Relaxed structures: HoCoGe2

Films of HoCoGe2 with (001) faces were cut to different thicknesses. Each has the bulk's composition, and bare surfaces. The in-plane lattice was held at the bulk's, and all atoms relaxed.

HoCoGe2 (Cmcm), spin-polarized, relaxed in PBEsol:
{"group": "Cmcm", "cell": {"a": 4.11, "b": 16.497, "c": 4.062}, "sites": [["Co", "4c", 0, 0.3196, 0.25], ["Ge", "4c", 0, 0.2495, 0.75], ["Ge", "4c", 0, 0.4552, 0.25], ["Ho", "4c", 0, 0.1095, 0.25]]}

The (001) surface of HoCoGe2 (Cmcm), 4.1 Å film, spin-polarized, relaxed in PBEsol:
8
Lattice="8.5008 0.0001 0 -0.9937 3.9883 0 0 0 15.0309" pbc="T T F"
Ge 3.785 3.061 6.031
Ho 1.955 0.487 6.466
Ge 7.094 1.767 6.708
Co 4.846 1.207 6.982
Co 2.661 2.781 8.049
Ge 0.414 2.221 8.323
Ho 5.552 3.501 8.565
Ge 3.722 0.927 9
